Computed properties of CaMgTi2O6 (Imm2)

CaMgTi2O6 was built from BaTiO3 (Amm2) by replacing 50% of the Ba by Sr in an ordered pattern, then replacing Ba by Ca, then replacing Sr by Mg.

How was it computed?
We optimised the atoms and lattice with plane-wave PBEsol in VASP, keeping the symmetry. We then ran rSCAN (VASP) on the result. For comparison we relaxed it with the machine-learned potential SevenNet-0.

Computing times, on virtual CPUs of a shared server
Method | k-points | One run
PBEsol (VASP) | 6×6×6 | 3.2 min on 2 CPUs
rSCAN (VASP) | 6×6×6 | 19 min on 1 CPU
SevenNet-0 | n/a | under 1 s on 1 CPU
One run is the wall time to compute the 10-atom cell from scratch, at fixed geometry with those k-points, plus any analysis of its bands, orbitals and charges, which differs between methods.

Where are the atoms?
The crystal is orthorhombic (Imm2). Its primitive cell in extended XYZ format, in Å:
10
Lattice="2.7056 -3.7245 -2.6281 -2.7056 3.7245 -2.6281 2.7056 3.7245 -2.6281" pbc="T T T"
O 4.138 -1.395 -4.028
O 4.138 1.395 -4.028
O 1.273 -1.395 -4.028
O 1.273 1.395 -4.028
O 0 0 -1.87
O 0 3.724 -3.1
Ti 2.706 1.849 -5.206
Ti 0 1.875 -2.578
Mg 0 0 -5.031
Ca 2.706 0 -2.685

Ca has 5 O at 2.21 to 2.41 Å; Mg has 5 O at 2.10 to 2.14 Å; Ti has 6 O at 1.91 to 2.00 Å.

What does the calculation predict?
Property | PBEsol | SevenNet-0 | rSCAN
Band gap (eV) | 2.38 | n/a | 2.77
Formation energy (eV/atom) | −3.109 | −3.015 | n/a
Volume per atom (Å³) | 10.59 | 10.96 | n/a
Harmonic-mean electron mass (m_e) | 0.892 | n/a | 0.957
Harmonic-mean hole mass (m_e) | 0.96 | n/a | 0.99

In PBEsol the gap is direct; the valence edge is mainly O p; the conduction edge is mainly Ti d.

What is known of its stability?
At 0 K, SevenNet-0 finds it unstable, with imaginary vibration at the zone centre (down to 160i cm⁻¹).